Monoclinic PdPtBr4 from first principles

PdPtBr4 was modelled from PdPtI4 (Pc; itself made from PdI2 by substitution) by replacing I by Br.

The geometry is from PBEsol (our DFT code, 420 eV cutoff) under symmetry constraints. Single-point runs followed with the hybrid HSE06 (VASP) and GLLB-SC (GPAW).

Computing times, on virtual CPUs of a shared Intel Xeon (Granite Rapids) server
Method | k-points | One run
PBEsol (our DFT code) | 4×3×4 | 2.3 min on 1 CPU
GLLB-SC (GPAW) | 4×3×4 | not given
HSE06 (VASP) | 2×2×2 | not given
One run is the wall time to compute the 12-atom cell from scratch, at fixed geometry with those k-points, plus any analysis of its bands, orbitals and charges, which differs between methods.

The HSE06 k-mesh misses a band edge, which was reached by a step of 0.11 eV along the PBEsol bands. Spin-orbit coupling is left out of the properties listed below, though the crystal holds Pt. The formation energy's elemental references include the Br2 molecule.

The crystal is monoclinic (Pc). Its primitive cell in fractional coordinates:
a, b, c = 6.231, 8.214, 6.5 Å; α, β, γ = 90°, 104.33°, 90°
Pd 0.234 0.8786 0.5026
Pd 0.234 0.1214 0.0026
Br 0.9895 0.823 0.7341
Br 0.0112 0.3252 0.7672
Br 0.0112 0.6748 0.2672
Br 0.9895 0.177 0.2341
Br 0.4563 0.0748 0.7485
Br 0.5435 0.573 0.7503
Br 0.5435 0.427 0.2503
Br 0.4563 0.9252 0.2485
Pt 0.7654 0.3787 0.9973
Pt 0.7654 0.6213 0.4973

At 0 K, PBEsol finds no imaginary vibration at the zone centre.

Property | Method and value
Band gap (eV) | PBEsol gives 1.01, HSE06 gives 2.17, GLLB-SC gives 1.93
Formation energy (eV/atom) | PBEsol gives −0.410
Volume per atom (Å³) | PBEsol gives 26.86
Bulk modulus (GPa) | PBEsol gives 11

In PBEsol the gap is nearly direct; the valence edge is mainly Br p and Pt d; the conduction edge is mainly Br p and Pd d. Local-orbital LDA in the program SIESTA disagrees on the volume per atom, giving 23.79 Å³. The machine-learned potential MACE-MPA-0 has no result, as it relaxes the crystal to another structure.